Relaxed structures: Al6C3SeS2

The outermost plane of Al on both faces of a (10-10) film of Al6C3SeS2 was replaced by Sc, Ga or In. The film has 24 atoms in its cell. They relaxed, at the in-plane lattice that an earlier step gave it.

A (10-10) film of Al6C3SeS2, about 10 Å thick ({11-20} on the underlying hexagonal axes), relaxed in PBEsol (VASP):
24
Lattice="5.9871 0 0 0 6.1145 0 0 0 21.7385" pbc="T T F"
S 5.912 0.856 6.272
Al 1.757 5.689 6.601
C 1.934 3.869 6.719
Al 0.251 3.113 7.072
Al 5.133 5.721 8.084
Se 3.045 0.877 8.175
Al 2.991 3.536 8.333
C 4.958 3.81 8.331
S 5.984 0.79 9.952
Al 5.984 3.476 10.047
C 1.972 3.826 10.038
Al 1.989 5.746 10.021
Al 2.99 3.476 11.691
C 4.965 3.826 11.7
Al 4.983 5.746 11.717
S 2.99 0.79 11.787
Al 5.985 3.536 13.405
C 1.964 3.81 13.407
Se 0.052 0.877 13.564
Al 2.139 5.721 13.655
Al 3.244 3.113 14.666
C 4.928 3.869 15.019
Al 4.751 5.689 15.138
S 2.918 0.856 15.467

A (10-10) film of Al6C3SeS2, about 10 Å thick ({11-20} on the underlying hexagonal axes), with Sc for the outermost Al, relaxed in PBEsol (VASP):
24
Lattice="5.9871 0 0 0 6.1145 0 0 0 22.2206" pbc="T T F"
Sc 2.072 5.765 6.357
S 5.834 0.845 6.476
C 1.883 3.92 6.95
Al 0.237 3.074 7.345
Al 5.155 5.722 8.319
Se 3.019 0.835 8.468
Al 2.958 3.533 8.572
C 4.933 3.812 8.567
S 5.973 0.787 10.183
Al 5.946 3.46 10.295
C 1.931 3.819 10.275
Al 1.967 5.739 10.278
Al 2.953 3.46 11.925
C 4.925 3.819 11.945
Al 4.96 5.739 11.942
S 2.98 0.787 12.037
Al 5.951 3.533 13.648
C 1.94 3.812 13.654
Se 0.025 0.835 13.753
Al 2.161 5.722 13.902
Al 3.23 3.074 14.876
C 4.877 3.92 15.27
S 2.841 0.845 15.744
Sc 5.066 5.765 15.864

A (10-10) film of Al6C3SeS2, about 10 Å thick ({11-20} on the underlying hexagonal axes), with Ga for the outermost Al, relaxed in PBEsol (VASP):
24
Lattice="5.9871 0 0 0 6.1145 0 0 0 22.2206" pbc="T T F"
S 5.897 0.856 6.508
Ga 1.729 5.624 6.841
C 1.953 3.811 6.951
Al 0.238 3.089 7.304
Al 5.116 5.749 8.324
Se 3.03 0.887 8.409
Al 3.013 3.527 8.589
C 4.973 3.832 8.566
S 5.985 0.81 10.188
Al 0.009 3.501 10.285
C 1.984 3.85 10.281
Al 1.997 5.772 10.264
Al 3.002 3.501 11.936
C 4.977 3.85 11.94
S 2.992 0.81 12.032
Al 4.991 5.772 11.956
Al 0.019 3.527 13.631
C 1.979 3.832 13.655
Se 0.036 0.887 13.812
Al 2.122 5.749 13.896
Al 3.231 3.089 14.917
C 4.946 3.811 15.269
Ga 4.723 5.624 15.379
S 2.904 0.856 15.713

A (10-10) film of Al6C3SeS2, about 10 Å thick ({11-20} on the underlying hexagonal axes), with In for the outermost Al, relaxed in PBEsol (VASP):
24
Lattice="5.9871 0 0 0 6.1145 0 0 0 22.2206" pbc="T T F"
S 5.73 0.904 6.464
In 1.782 5.605 6.576
C 2.017 3.601 6.896
Al 0.232 3.064 7.3
Al 5.093 5.791 8.334
Se 3.016 0.917 8.459
Al 3.039 3.524 8.587
C 5.001 3.873 8.563
S 0.004 0.84 10.182
Al 0.025 3.525 10.286
C 1.999 3.872 10.275
Al 1.998 5.793 10.28
Al 3.018 3.525 11.934
C 4.992 3.872 11.945
Al 4.991 5.793 11.941
S 2.997 0.84 12.039
Al 0.046 3.524 13.634
C 2.007 3.873 13.657
Se 0.023 0.917 13.761
Al 2.099 5.791 13.886
Al 3.225 3.064 14.92
C 5.01 3.601 15.325
In 4.775 5.605 15.644
S 2.737 0.904 15.757
